Relaxed structures: Sc2Pd2Sn

Films of Sc2Pd2Sn with (100) faces were cut to different thicknesses. Each has the bulk's composition, and bare surfaces. Indices refer to the conventional cell of the ordered crystal (P4/mbm). The in-plane lattice was held at the bulk's, and all atoms relaxed.

The (100) surface of Sc2Pd2Sn (P4/mbm), 3.7 Å film, relaxed in r2SCAN:
5
Lattice="7.5569 0 0 0 3.3134 0 0 0 15.5252" pbc="T T F"
Pd 0.899 1.657 6.509
Sc 6.224 0 6.995
Sn 3.778 1.657 7.763
Sc 1.333 0 8.53
Pd 6.658 1.657 9.016

The (100) surface of Sc2Pd2Sn (P4/mbm), 3.7 Å film, relaxed in PBEsol:
5
Lattice="7.4968 0 0 0 3.2862 0 0 0 15.5252" pbc="T T F"
Pd 0.952 1.643 6.593
Sc 6.193 0 6.932
Sn 3.748 1.643 7.763
Sc 1.304 0 8.593
Pd 6.544 1.643 8.932

The (100) surface of Sc2Pd2Sn (P4/mbm), 7.5 Å film, relaxed in r2SCAN:
10
Lattice="7.5569 0 0 0 3.3134 0 0 0 19.2736" pbc="T T F"
Pd 0.934 1.657 6.741
Sc 6.238 0 6.766
Sn 3.772 1.657 7.632
Pd 6.619 1.657 8.843
Sc 1.329 0 8.886
Sc 5.108 0 10.387
Pd 2.84 1.657 10.431
Sn 7.55 1.657 11.641
Sc 2.46 0 12.508
Pd 4.712 1.657 12.533

The (100) surface of Sc2Pd2Sn (P4/mbm), 7.5 Å film, relaxed in PBEsol:
10
Lattice="7.4968 0 0 0 3.2862 0 0 0 19.2736" pbc="T T F"
Sc 6.197 0 6.763
Pd 0.949 1.643 6.783
Sn 3.74 1.643 7.664
Pd 6.555 1.643 8.829
Sc 1.302 0 8.914
Sc 5.05 0 10.359
Pd 2.806 1.643 10.445
Sn 7.488 1.643 11.609
Sc 2.448 0 12.511
Pd 4.697 1.643 12.491

The (100) surface of Sc2Pd2Sn (P4/mbm), 11.2 Å film, relaxed in r2SCAN:
15
Lattice="7.5569 0 0 0 3.3134 0 0 0 23.022" pbc="T T F"
Sc 6.221 0 6.759
Pd 0.94 1.657 6.761
Sn 3.74 1.657 7.677
Pd 6.597 1.657 8.781
Sc 1.29 0 8.945
Sc 5.062 0 10.3
Pd 2.817 1.657 10.484
Sn 0 1.657 11.511
Pd 4.74 1.657 12.538
Sc 2.495 0 12.722
Sc 6.267 0 14.077
Pd 0.96 1.657 14.241
Sn 3.817 1.657 15.345
Sc 1.336 0 16.263
Pd 6.617 1.657 16.261

The (100) surface of Sc2Pd2Sn (P4/mbm), 11.2 Å film, relaxed in PBEsol:
15
Lattice="7.4968 0 0 0 3.2862 0 0 0 23.022" pbc="T T F"
Sc 6.19 0 6.771
Pd 0.961 1.643 6.812
Sn 3.717 1.643 7.715
Pd 6.54 1.643 8.787
Sc 1.273 0 8.978
Sc 5.023 0 10.308
Pd 2.796 1.643 10.494
Sn 0 1.643 11.511
Pd 4.7 1.643 12.528
Sc 2.474 0 12.714
Sc 6.224 0 14.044
Pd 0.956 1.643 14.235
Sn 3.78 1.643 15.307
Pd 6.536 1.643 16.21
Sc 1.306 0 16.251

The (100) surface of Sc2Pd2Sn (P4/mbm), 15.0 Å film, relaxed in r2SCAN:
20
Lattice="7.5569 0 0 0 3.3134 0 0 0 26.7704" pbc="T T F"
Sc 6.228 0 6.734
Pd 0.953 1.657 6.733
Sn 3.752 1.657 7.658
Pd 6.614 1.657 8.766
Sc 1.314 0 8.903
Sc 5.058 0 10.264
Pd 2.804 1.657 10.479
Sn 0.03 1.657 11.509
Pd 4.742 1.657 12.477
Sc 2.511 0 12.767
Sc 6.289 0 14.004
Pd 0.963 1.657 14.294
Sn 3.809 1.657 15.261
Pd 6.582 1.657 16.292
Sc 1.279 0 16.506
Sc 5.093 0 17.868
Pd 2.836 1.657 18.004
Sn 7.53 1.657 19.112
Sc 2.449 0 20.036
Pd 4.731 1.657 20.038

The (100) surface of Sc2Pd2Sn (P4/mbm), 15.0 Å film, relaxed in PBEsol:
20
Lattice="7.4968 0 0 0 3.2862 0 0 0 26.7704" pbc="T T F"
Sc 6.192 0 6.762
Pd 0.967 1.643 6.799
Sn 3.724 1.643 7.712
Pd 6.551 1.643 8.787
Sc 1.291 0 8.953
Sc 5.015 0 10.289
Pd 2.78 1.643 10.502
Sn 0.025 1.643 11.522
Pd 4.702 1.643 12.484
Sc 2.488 0 12.77
Sc 6.237 0 14
Pd 0.954 1.643 14.287
Sn 3.773 1.643 15.248
Pd 6.528 1.643 16.268
Sc 1.267 0 16.482
Sc 5.04 0 17.817
Pd 2.802 1.643 17.984
Sn 7.472 1.643 19.059
Sc 2.444 0 20.009
Pd 4.716 1.643 19.971
